Crystal record: Al3Y2GaN6 (P-6m2)

This crystal was derived from Sc3In2GaN6 (P3m1; itself made from InN by substitution) by replacing In by Y, then replacing Sc by Al.

How was it computed?
Our DFT code relaxed the cell in r2SCAN, with our DFT code's soft PAW datasets, plane waves to 500 eV, Gaussian smearing of 0.02 eV. That geometry also served for the hybrid HSE06 (our DFT code). A copy was also relaxed with PBEsol (our DFT code).

Computing times, on virtual CPUs of a shared AMD EPYC server
Method | k-points | One run
r2SCAN (our DFT code) | 8×8×2 | 29 s on 1 CPU
PBEsol (our DFT code) | 8×8×2 | 23 s on 1 CPU
SCAN (VASP) | 8×8×2 | not given
DSH (VASP) | 4×4×1 | not given
HSE06 (our DFT code) | 6×6×2 | 50 s on 2 CPUs
RPA@r2SCAN (VASP) | n/a | not given
One run is the wall time to compute the 12-atom cell from scratch, at fixed geometry with those k-points, plus any analysis of its bands, orbitals and charges, which differs between methods. One run of DSH (VASP) leaves out the run for its permittivity. Semilocal runs correct the energies, forces and stresses of HSE06 (our DFT code) for a coarse k-mesh, and a single run's time leaves them out. The RPA's time for a cell covers about twenty starts of its program, on the primitive cell and several k-meshes, which count as one run.

A machine-learned potential finds that this structure, once disturbed, distorts and gains at least 157 meV per atom. The HSE06 k-mesh is coarse, which can put its gap about 0.05 eV off.

Where are the atoms?
data_Al3Y2GaN6
_symmetry_space_group_name_H-M 'P-6m2'
_symmetry_Int_Tables_number 187
_cell_length_a 3.669
_cell_length_b 3.669
_cell_length_c 13.215
_cell_angle_alpha 90
_cell_angle_beta 90
_cell_angle_gamma 120
loop_
_atom_site_label
_atom_site_fract_x
_atom_site_fract_y
_atom_site_fract_z
N1 0.6667 0.3333 0.1717
N2 0.3333 0.6667 0.3514
N3 0.3333 0.6667 0
N4 0.6667 0.3333 0.5
Al1 0.6667 0.3333 0.3519
Al2 0.6667 0.3333 0
Ga1 0.3333 0.6667 0.5
Y1 0.3333 0.6667 0.1753

What is known of its stability?
At 0 K, r2SCAN finds it unstable, with imaginary vibration at the zone centre (down to 297i cm⁻¹). The RPA's numerical error is about 5 meV per atom in a crystal with a clear gap and 15 in one without, or at times three times that, so it doesn't resolve smaller differences. In RPA@r2SCAN (VASP), at the r2SCAN geometry, this crystal's formation energy from the elements is −1.056 eV/atom.

What does the calculation predict?
Method | Band gap (eV) | Formation energy (eV/atom) | Volume per atom (Å³) | Bulk modulus (GPa)
r2SCAN | 1.30 | −1.076 | 12.84 | n/a
HSE06 | 1.99 | n/a | n/a | n/a
PBEsol | 0.90 | −0.996 | 12.74 | 160

In r2SCAN the gap is indirect; the conduction edge is mainly N s and Al s.